Relaxed structures: CaCdF4

Biaxial strain was applied to CaCdF4 in the (100) plane. Positive strain is tensile. Indices refer to the conventional cell of the ordered crystal (P4/mmm). On the cubic axes of the simpler crystal in which Ca and Cd aren't told apart, (100) is of the type {110}. The atoms and the rest of the lattice relaxed, so that the only stress is the imposed one.

CaCdF4 (P4/mmm), relaxed in PBE (GPAW):
{"group": "P4/mmm", "cell": {"a": 3.886, "c": 5.494}, "sites": [["Ca", "1a", 0, 0, 0], ["Cd", "1d", 0.5, 0.5, 0.5], ["F", "4i", 0, 0.5, 0.2501]]}

CaCdF4 (P4/mmm), -1.6% biaxial strain in the (100) plane, relaxed in PBE (GPAW):
{"group": "Pmmm", "cell": {"a": 3.824, "b": 3.951, "c": 5.406}, "sites": [["Ca", "1a", 0, 0, 0], ["Cd", "1h", 0.5, 0.5, 0.5], ["F", "2r", 0, 0.5, 0.2482], ["F", "2s", 0.5, 0, 0.2518]]}

CaCdF4 (P4/mmm), -0.8% biaxial strain in the (100) plane, relaxed in PBE (GPAW):
{"group": "Pmmm", "cell": {"a": 3.855, "b": 3.919, "c": 5.45}, "sites": [["Ca", "1a", 0, 0, 0], ["Cd", "1h", 0.5, 0.5, 0.5], ["F", "2r", 0, 0.5, 0.2492], ["F", "2s", 0.5, 0, 0.2509]]}

CaCdF4 (P4/mmm), +0.8% biaxial strain in the (100) plane, relaxed in PBE (GPAW):
{"group": "Pmmm", "cell": {"a": 3.854, "b": 3.917, "c": 5.538}, "sites": [["Ca", "1a", 0, 0, 0], ["Cd", "1h", 0.5, 0.5, 0.5], ["F", "2r", 0, 0.5, 0.2494], ["F", "2s", 0.5, 0, 0.2509]]}

CaCdF4 (P4/mmm), +1.6% biaxial strain in the (100) plane, relaxed in PBE (GPAW):
{"group": "Pmmm", "cell": {"a": 3.824, "b": 3.948, "c": 5.582}, "sites": [["Ca", "1a", 0, 0, 0], ["Cd", "1h", 0.5, 0.5, 0.5], ["F", "2r", 0, 0.5, 0.2489], ["F", "2s", 0.5, 0, 0.2515]]}

CaCdF4 (P4/mmm), +1.6% biaxial strain in the (100) plane, other dimensions held, relaxed in PBE (GPAW):
{"group": "Pmmm", "cell": {"a": 3.886, "b": 3.948, "c": 5.582}, "sites": [["Ca", "1a", 0, 0, 0], ["Cd", "1h", 0.5, 0.5, 0.5], ["F", "2r", 0, 0.5, 0.2498], ["F", "2s", 0.5, 0, 0.2508]]}
